Relaxed structures: SnP

Biaxial strain was applied to SnP in the (001) plane. Positive strain is tensile. The atoms and the rest of the lattice relaxed, so that the only stress is the imposed one.

SnP (I4mm), -1% biaxial strain in the (001) plane, relaxed in PBE (VASP):
{"group": "I4mm", "cell": {"a": 3.829, "c": 6.132}, "sites": [["P", "2a", 0, 0, 0.5713], ["Sn", "2a", 0, 0, 0.0007]]}

SnP (I4mm), -2% biaxial strain in the (001) plane, relaxed in PBE (VASP):
{"group": "I4mm", "cell": {"a": 3.79, "c": 6.179}, "sites": [["P", "2a", 0, 0, 0.5732], ["Sn", "2a", 0, 0, 0.9988]]}

SnP (I4mm), -3% biaxial strain in the (001) plane, relaxed in PBE (VASP):
{"group": "I4mm", "cell": {"a": 3.752, "c": 6.227}, "sites": [["P", "2a", 0, 0, 0.575], ["Sn", "2a", 0, 0, 0.997]]}

SnP (I4mm), -3% biaxial strain in the (001) plane, other dimensions held, relaxed in PBE (VASP):
{"group": "I4mm", "cell": {"a": 3.752, "c": 6.078}, "sites": [["P", "2a", 0, 0, 0.5711], ["Sn", "2a", 0, 0, 0.0009]]}
